Computed properties of AuAgF6 (R-3)

The starting structure is a calculated one from the Alexandria database (agm003764127).

How was it computed?
Our DFT code relaxed the cell in r2SCAN, with our DFT code's soft PAW datasets, plane waves to 500 eV, Gaussian smearing of 0.02 eV. That geometry also served for the hybrid HSE06 (VASP).

Computing times, on virtual CPUs of a shared AMD EPYC server
Method | k-points | One run
r2SCAN (our DFT code) | 6×6×6 | 29 s on 1 CPU
r2SCAN+SOC (our DFT code) | 6×6×6 | 62 s on 1 CPU
PBE0 (Quantum ESPRESSO) | 3×3×3 | not given
HSE06 (VASP) | 3×3×3 | not given
HSE06 (our DFT code) | 3×3×3 | 28 s on 1 CPU
One run is the wall time to compute the 8-atom cell from scratch, at fixed geometry with those k-points, plus any analysis of its bands, orbitals and charges, which differs between methods.

Where are the atoms?
data_AuAgF6
_symmetry_space_group_name_H-M 'R-3'
_symmetry_Int_Tables_number 148
_cell_length_a 5.683
_cell_length_b 5.683
_cell_length_c 14.528
_cell_angle_alpha 90
_cell_angle_beta 90
_cell_angle_gamma 120
loop_
_atom_site_label
_atom_site_fract_x
_atom_site_fract_y
_atom_site_fract_z
F1 0.0231 0.4313 0.2446
Ag1 0 0 0
Au1 0 0 0.5

What does the calculation predict?
Property | r2SCAN | HSE06
Band gap (eV) | 0.79 | 1.36
Formation energy (eV/atom) | −1.198 | n/a
Volume per atom (Å³) | 16.93 | n/a

In r2SCAN the gap is indirect; the valence edge is mainly Ag d and F p; the conduction edge is mainly Au d and F p. In ABINIT, PBEsol gives a band gap of 0.42 eV (while in our DFT code it gives 0.58 eV). PBE0 typically makes a semiconductor's gap 0.5 eV too wide. The hybrid PBE0 in the program Quantum ESPRESSO disagrees on the band gap, giving 2.11 eV. Local-orbital optB88-vdW in the program CP2K has no result, as it relaxes the parent to another structure. r2SCAN-L in the program VASP has no result, as it relaxes the parent to another structure.

What has been measured?
The measured lattice constant a is 5.283 Å (Graudejus et al., 1999; the middle of 4 reports), while r2SCAN gives 5.683 Å. The measured lattice constant c is 15.0451 Å (Graudejus et al., 2000; the middle of 4 reports), while r2SCAN gives 14.528 Å. The measured volume per atom is 15.16 Å³ (Graudejus et al., 2000; the middle of 3 reports), while r2SCAN gives 16.93 Å³.

What is known of its stability?
At 0 K, r2SCAN finds no imaginary vibration at the zone centre.